Relaxed structures: Hf2ZrC3

In Hf2ZrC3, one Zr atom in 4 was replaced by Ti, Ta or W. All runs used one cell of 24 atoms, in which the atoms and the lattice relaxed.

Ti substituting for Zr in Hf2ZrC3 (P-3m1), 1 in 4, relaxed in PBE (VASP):
{"group": "P-3m1", "cell": {"a": 6.564, "c": 8.04}, "sites": [["C", "1b", 0, 0, 0.5], ["C", "2d", "1/3", "2/3", 0.8309], ["C", "3f", 0, 0.5, 0.5], ["C", "6i", 0.1634, 0.3268, 0.1658], ["Hf", "2d", "1/3", "2/3", 0.3332], ["Hf", "6i", 0.166, 0.332, 0.6671], ["Ti", "1a", 0, 0, 0], ["Zr", "3e", 0, 0.5, 0]]}

Ta substituting for Zr in Hf2ZrC3 (P-3m1), 1 in 4, relaxed in PBE (VASP):
{"group": "P-3m1", "cell": {"a": 6.57, "c": 8.047}, "sites": [["C", "1b", 0, 0, 0.5], ["C", "2d", "1/3", "2/3", 0.8307], ["C", "3f", 0, 0.5, 0.5], ["C", "6i", 0.163, 0.3261, 0.1654], ["Hf", "2d", "1/3", "2/3", 0.3329], ["Hf", "6i", 0.1665, 0.3331, 0.6659], ["Ta", "1a", 0, 0, 0], ["Zr", "3e", 0, 0.5, 0]]}

W substituting for Zr in Hf2ZrC3 (P-3m1), 1 in 4, relaxed in PBE (VASP):
{"group": "P-3m1", "cell": {"a": 6.553, "c": 8.024}, "sites": [["C", "1b", 0, 0, 0.5], ["C", "2d", "1/3", "2/3", 0.8311], ["C", "3f", 0, 0.5, 0.5], ["C", "6i", 0.1613, 0.3227, 0.1636], ["Hf", "2d", "1/3", "2/3", 0.3316], ["Hf", "6i", 0.1664, 0.3328, 0.6662], ["W", "1a", 0, 0, 0], ["Zr", "3e", 0, 0.5, 0]]}
